Monoclinic PdB2F8 from first principles

The starting structure is a calculated one from the Alexandria database (agm005928838).

How was it computed?
We optimised the atoms and lattice with plane-wave rev-vdW-DF2 in Quantum ESPRESSO, keeping the symmetry. We then ran the hybrid HSE06 (VASP) and the hybrid HSE12s (VASP) on the result. For comparison we relaxed it with r2SCAN+rVV10 (VASP).

Computing times, on virtual CPUs of a shared Intel Xeon server
Method | k-points | One run
rev-vdW-DF2 (Quantum ESPRESSO) | 6×6×7 | 3.1 min on 8 CPUs
r2SCAN+rVV10 (VASP) | 6×6×7 | not given
HSE06 (VASP) | 3×3×4 | not given
HSE12s (VASP) | 3×3×4 | not given
PBEsol+DMFT (w2dynamics) | 8×6×6 | not given
One run is the wall time to compute the 11-atom cell from scratch, at fixed geometry with those k-points, plus any analysis of its bands, orbitals and charges, which differs between methods. DMFT's k-points and times are for primitive cells, which can have fewer atoms, and one run covers its bands and all the iterations of its loop.

A machine-learned potential finds that this structure, once disturbed, distorts and gains at least 54 meV per atom. Relaxed with rev-vdW-DF2 (VASP) in place of rev-vdW-DF2 (Quantum ESPRESSO), this cell has proportions that differ by 3%, so its geometry is uncertain. HSE12s is a refit of the screened hybrid HSE06, with more exact exchange of half the range. A review of the runs doubts the band gap from rev-vdW-DF2 (Quantum ESPRESSO), r2SCAN+rVV10 (VASP), HSE06 (VASP) and HSE12s (VASP), as a missing or small moment may come from starting with too little spin, or none. A review of the runs doubts the band gap from rev-vdW-DF2 (Quantum ESPRESSO), as the smearing may have much effect on the result.

Where are the atoms?
The crystal is monoclinic (C2/m). Its primitive cell in extended XYZ format, in Å:
11
Lattice="5.0783 -3.0431 -0.2104 5.0783 3.0431 -0.2104 -1.2717 0 4.6193" pbc="T T T"
B 1.166 0 2.993
B 7.719 0 1.205
F 1.317 0 1.475
F 7.568 0 2.723
F 2.443 0 3.453
F 6.442 0 0.745
F 5.478 -1.913 3.125
F 3.407 1.913 1.073
F 3.407 -1.913 1.073
F 5.478 1.913 3.125
Pd 0 0 0

What does the calculation predict?
Band gap (eV): rev-vdW-DF2 gives 0.18, HSE06 gives 2.51, r2SCAN+rVV10 gives 0.49, HSE12s gives 3.28
Formation energy (eV/atom): rev-vdW-DF2 gives −2.292, r2SCAN+rVV10 gives −2.486
Volume per atom (Å³): rev-vdW-DF2 gives 12.83, r2SCAN+rVV10 gives 11.49

In VASP, rev-vdW-DF2 gives a volume per atom of 12.41 Å³. Dynamical mean-field theory (PBEsol+DMFT in w2dynamics; U = 5.2 eV and J = 0.7 eV on Pd d; a static U of 12 eV on F p) describes the paramagnet at 600 K. Such results depend on U and J, and a gap is typically 0.6 eV off. The paramagnet is an insulator, whose states are 89% Pd d just below the gap and 93% just above. It has a gap of about 4.4 eV and unscreened d moments of up to 1.9 μB.